Crystal record: K2RbPS4 (I-42m)

K2RbPS4 was built from Na2TlPS4 (I-42m) by replacing Tl by Rb, then replacing Na by K.

Method
Structure relaxed by r2SCAN in our DFT code. Also run on that structure: the hybrid HSE06 (VASP). Relaxed separately: PBEsol (our DFT code).

Computing times, on virtual CPUs of a shared AMD EPYC server
Method | k-points | One run
r2SCAN (our DFT code) | 5×5×5 | 55 s on 1 CPU
PBEsol (our DFT code) | 5×5×5 | 32 s on 1 CPU
r2SCAN+SOC (our DFT code) | 5×5×5 | 1.8 min on 1 CPU
HSE06 (VASP) | 3×3×3 | not given
DD-RSH-CAM (our DFT code) | 3×3×3 | 76 s on 1 CPU
One run is the wall time to compute the 8-atom cell from scratch, at fixed geometry with those k-points, plus any analysis of its bands, orbitals and charges, which differs between methods. One run of DD-RSH-CAM (our DFT code) leaves out the run for its permittivity. Semilocal runs correct the energies, forces and stresses of HSE06 (VASP) for a coarse k-mesh, and a single run's time leaves them out.

A machine-learned potential finds that this structure, once disturbed, distorts and gains at least 25 meV per atom. The formation energy's elemental references include orthorhombic P and the S8 molecule. The HSE06 k-mesh is coarse, which can put its gap about 0.05 eV off.

Structure
{"space_group": "I-42m (No. 121)", "abc_angstrom": [7.774, 7.774, 8.286], "angles": [90, 90, 90], "sites": [["K", "4d", 0, 0.5, 0.25], ["P", "2b", 0, 0, 0.5], ["S", "8i", 0.1545, 0.1545, 0.3607], ["Rb", "2a", 0, 0, 0]]}

P has 4 S at 2.05 Å.

Stability
At 0 K, r2SCAN finds no imaginary vibration at the zone centre, though PBEsol finds it unstable against strain.

Properties
Property | Method and value
Band gap (eV) | r2SCAN gives 3.03, HSE06 gives 3.83, PBEsol gives 2.56
Formation energy (eV/atom) | r2SCAN gives −1.133, PBEsol gives −0.970
Volume per atom (Å³) | r2SCAN gives 31.30, PBEsol gives 30.51
Harmonic-mean electron mass (m_e) | r2SCAN gives 0.818, HSE06 gives 0.779, PBEsol gives 0.812
Harmonic-mean hole mass (m_e) | r2SCAN gives 1.98, HSE06 gives 1.90, PBEsol gives 1.82
Long-wavelength refractive index | r2SCAN gives 1.75, PBEsol gives 1.82

In r2SCAN the gap is direct; the valence edge is mainly S p; the conduction edge is mainly S p and P s. The hybrid DD-RSH-CAM in our DFT code disagrees on the band gap, giving 5.34 eV.